Orthorhombic CuCdVO4 from first principles

The starting structure is Materials Project mp-505424.

VASP relaxed the atoms and the lattice in PBE+U, with PBE PAW potentials (O, V_pv, Cu, Cd), a 520 eV cutoff, Gaussian smearing of 0.05 eV, U = 3.25 eV on V d and 5×5×4 k-points along the computed cell's own vectors. r2SCAN was run once at that geometry, with no U, from the same starting spins. The spins are collinear and spin–orbit coupling is left out, so no moment has an orbital part. An atom's moment is the part within a sphere round it, so the atoms' moments needn't add up to the cell's.

Computing times, on virtual CPUs of a shared Intel Xeon server
Method | k-points | Work | Runs | Total CPU time
PBE+U (VASP) | 5×5×4 | 1 cell of 14 atoms, relaxed | 6 | 2.7 h
r2SCAN (VASP) | 5×5×4 | 1 cell of 14 atoms, fixed geometry | 1 | 28 min
A total includes any relaxation, mostly from another method's geometry, and further runs for band edges, spin states, other properties or references, whose cells and meshes can differ.

The PBE+U formation energy is against the pure elements, each relaxed by the same method but with no U on V. It includes the fitted corrections of Wang et al. (2021) that the Materials Project uses: −0.687 eV for each O and −1.700 eV for each V. In a test on known compounds, such values lay typically 0.05 eV per atom from measured enthalpies, and over 0.18 in one case of ten. It doesn't show whether the crystal is stable against other compounds.

The crystal is orthorhombic, Cmcm (No. 63), with a = 6.092 Å, b = 9.221 Å, c = 6.573 Å. These and the sites are of the conventional cell, and the computed one has 14 atoms.

Element | Site | Position | Spin moment in PBE+U (μB) | Spin moment in r2SCAN (μB)
O | 8f | 0, 0.7415, 0.0312 | 0.00 | 0.00
O | 8g | 0.2656, 0.0184, 1/4 | 0.00 | 0.00
V | 4c | 0, 0.6342, 1/4 | 0.00 | 0.00
Cu | 4c | 0, 0.3050, 1/4 | 0.00 | 0.00
Cd | 4a | 0, 0, 0 | 0.00 | 0.00

Net spin moment of the 14-atom cell: PBE+U gives 0.00 μB, r2SCAN gives 0.00 μB
Formation energy: PBE+U gives −1.736 eV/atom
Volume: PBE+U gives 13.19 Å³ per atom

In PBE+U the state given has no atom with a moment of 0.1 μB or more, and a gap at the computed k-points. Its spins started with sizes of 3 μB on V and 1 μB on Cu. The crystal was first relaxed from a start with parallel spins, and two other patterns of signs were then tried at that geometry. Both ended with much the same moments as the first. An order that wasn't tried may lie lower. The relaxation kept the symmetry of the atoms and their starting spins. Any distortions of under 0.02 Å were then averaged out.

The measured lattice constant a is 5.9213 Å (Crystallography Open Database entry 2002682, 1995), while PBE+U gives 6.092 Å. The measured lattice constant b is 9.065 Å (Crystallography Open Database entry 2002682, 1995), while PBE+U gives 9.221 Å. The measured lattice constant c is 6.635 Å (Crystallography Open Database entry 2002682, 1995), while PBE+U gives 6.573 Å.